Relaxed structures: WMoSe3Te

The amount of I in WMoSe3Te was varied, by putting it in place of one Se atom (site 6 of 6) in cells of 36 and 12 atoms. In each cell the atoms and the lattice relaxed.

I substituting for Se (site 6 of 6) in WMoSe3Te (P3m1), 5.56% I, relaxed in rev-vdW-DF2 (VASP) (doubtful):
{"group": "P31m", "cell": {"a": 5.841, "c": 26.64}, "sites": [["I", "1a", 0, 0, 0.5549], ["Mo", "1a", 0, 0, 0.3789], ["Mo", "2b", "1/3", "2/3", 0.3786], ["Mo", "3c", 0, 0.6671, 0.1225], ["Se", "1a", 0, 0, 0.0609], ["Se", "1a", 0, 0, 0.6858], ["Se", "2b", "1/3", "2/3", 0.0611], ["Se", "2b", "1/3", "2/3", 0.5629], ["Se", "2b", "1/3", "2/3", 0.6899], ["Se", "3c", 0, 0.6653, 0.4407], ["Se", "3c", 0, 0.667, 0.3166], ["Se", "3c", 0, 0.667, 0.8055], ["Te", "1a", 0, 0, 0.1937], ["Te", "2b", "1/3", "2/3", 0.1936], ["Te", "3c", 0, 0.6666, 0.9388], ["W", "1a", 0, 0, 0.8674], ["W", "2b", "1/3", "2/3", 0.8673], ["W", "3c", 0, 0.6535, 0.6264]]}

I substituting for Se (site 6 of 6) in WMoSe3Te (P3m1), 16.7% I, spin-polarized, relaxed in rev-vdW-DF2 (VASP):
12
Lattice="-3.3778 0 0 1.6889 2.9252 0 0 0 -27.0935" pbc="T T T"
Se 0 0 -25.43
Mo -1.689 0.975 -23.794
Te 0 0 -21.903
Se -1.689 0.975 -18.622
Mo 0 0 -16.97
Se -1.689 0.975 -15.313
I 0 0 -12.03
W -1.689 0.975 -9.943
Se 0 0 -8.307
Se -1.689 0.975 -5.147
W 0 0 -3.501
Te -1.689 0.975 -1.601
